CaTaNO2 (Imma)

This crystal was built from SrTaNO2 (Ima2) by replacing Sr by Ba, then replacing Ba by Ca.

HSE06: hybrid DFT (VASP), gave the structure
r2SCAN: meta-GGA DFT (VASP), relaxed for itself
SevenNet-0: machine-learned potential, relaxed for itself
MGGAC: meta-GGA DFT (VASP), at the HSE06 geometry

Computing times, on virtual CPUs of a shared Intel Xeon server
Method | k-points | One run
HSE06 (VASP) | 3×3×3 | 8.6 min on 16 CPUs
r2SCAN (VASP) | 6×6×6 | 5.4 min on 1 CPU
MGGAC (VASP) | 6×6×6 | 6.1 min on 1 CPU
mBJ (VASP) | 6×6×6 | 19 min on 1 CPU
SevenNet-0 | n/a | under 1 s on 1 CPU
One run is the wall time to compute the 10-atom cell from scratch, at fixed geometry with those k-points, plus any analysis of its bands, orbitals and charges, which differs between methods. Semilocal runs correct the energies, forces and stresses of HSE06 (VASP) for a coarse k-mesh, and a single run's time leaves them out.

A machine-learned potential finds that this structure, once disturbed, distorts and gains at least 82 meV per atom. MGGAC is a meta-GGA whose exchange comes from a model hole and depends on the kinetic energy density alone. The HSE06 k-mesh is coarse, which can put its gap about 0.05 eV off.

The crystal is orthorhombic, Imma (No. 74), with a = 5.683 Å, b = 7.894 Å, c = 5.699 Å. Its sites are N 4d (1/4, 1/4, 3/4); O 4c (1/4, 1/4, 1/4), 4b (0, 0, 1/2); Ca 4a (0, 0, 0); Ta 4e (0, 1/4, 0.517). Ta has 2 N at 1.95 and 4 O at 1.98 to 2.08 Å.

Band gap (eV): HSE06 gives 1.52, r2SCAN gives 0.92, MGGAC gives 1.11
Formation energy (eV/atom): HSE06 gives −2.436, r2SCAN gives −2.607, SevenNet-0 gives −2.357
Volume per atom (Å³): HSE06 gives 12.78, r2SCAN gives 12.87, SevenNet-0 gives 13.09
Bulk modulus (GPa): SevenNet-0 gives 175
Harmonic-mean electron mass (m_e): HSE06 gives 0.297, r2SCAN gives 0.337
Harmonic-mean hole mass (m_e): HSE06 gives 0.36, r2SCAN gives 0.34

In HSE06 the gap is direct; the valence edge is mainly N p; the conduction edge is mainly Ta d. PBEsol in the program VASP disagrees on the band gap, giving 0.49 eV.

A sample of this composition has been made, with a cell that fits Pnma (quoted by Xu et al., 2020).

At 0 K, SevenNet-0 finds it unstable, with imaginary vibration at the zone centre (down to 221i cm⁻¹).